Computed properties of IrCo2Pd2 (P4/n)

This crystal was derived from IrNi4 (I4/m) by making a 2 + 2 superlattice of Ni and Co (001) planes, then replacing Ni by Pd.

r2SCAN: meta-GGA DFT (VASP), gave the structure
PBEsol: plane-wave DFT (VASP), relaxed for itself

Computing times, on virtual CPUs of a shared Intel Xeon server
Method | k-points | One run
r2SCAN (VASP) | 6×6×5 | not given
PBEsol (VASP) | 6×6×5 | not given
PBEsol+DMFT (w2dynamics) | 6×6×6 | 18 min on 16 CPUs
One run is the wall time to compute the 20-atom cell from scratch, at fixed geometry with those k-points, plus any analysis of its bands, orbitals and charges, which differs between methods. DMFT's k-points and times are for primitive cells, which can have fewer atoms, and one run covers its bands and all the iterations of its loop.

r2SCAN tends to overstate a metal's moments. Bulk IrCo2Pd2 was computed with parallel spins. At its relaxed geometry under PBEsol, one antiparallel start ends about 80 meV per magnetic atom higher, and no other order was tried. That test may not hold for r2SCAN, which finds much larger moments.

Property | r2SCAN | PBEsol
Formation energy (eV/atom) | 0.045 | 0.086
Spin moment per atom (μB) | 1.08 | 0.78
Volume per atom (Å³) | 13.38 | 12.88

It has no band gap in r2SCAN, and the states at the Fermi level are mainly Co d, Pd d and Ir d. Dynamical mean-field theory (PBEsol+DMFT in w2dynamics; U = 7.3 eV and J = 0.88 eV on Co d; U = 5.1 eV and J = 0.7 eV on Pd d) describes the paramagnet at 600 K. Such results depend on U and J. The paramagnet is a Fermi liquid. It has a mass enhancement of 2.2 and unscreened d moments of up to 1.0 μB.

At 0 K, the machine-learned potential MACE-MPA-0 finds no imaginary vibration in a supercell of 80 atoms. In r2SCAN it is unstable against its elements.

The crystal is tetragonal (P4/n). Its primitive cell in fractional coordinates:
a, b, c = 5.994, 5.994, 7.447 Å; α, β, γ = 90°, 90°, 90°
Co 0.3969 0.192 0.9892
Co 0.8969 0.692 0.7608
Co 0.6031 0.808 0.9892
Co 0.1031 0.308 0.7608
Co 0.192 0.6031 0.9892
Co 0.692 0.1031 0.7608
Co 0.808 0.3969 0.9892
Co 0.308 0.8969 0.7608
Pd 0.3965 0.201 0.5108
Pd 0.8965 0.701 0.2392
Pd 0.6035 0.799 0.5108
Pd 0.1035 0.299 0.2392
Pd 0.201 0.6035 0.5108
Pd 0.701 0.1035 0.2392
Pd 0.799 0.3965 0.5108
Pd 0.299 0.8965 0.2392
Ir 0 0 0.9748
Ir 0 0 0.5301
Ir 0.5 0.5 0.2199
Ir 0.5 0.5 0.7752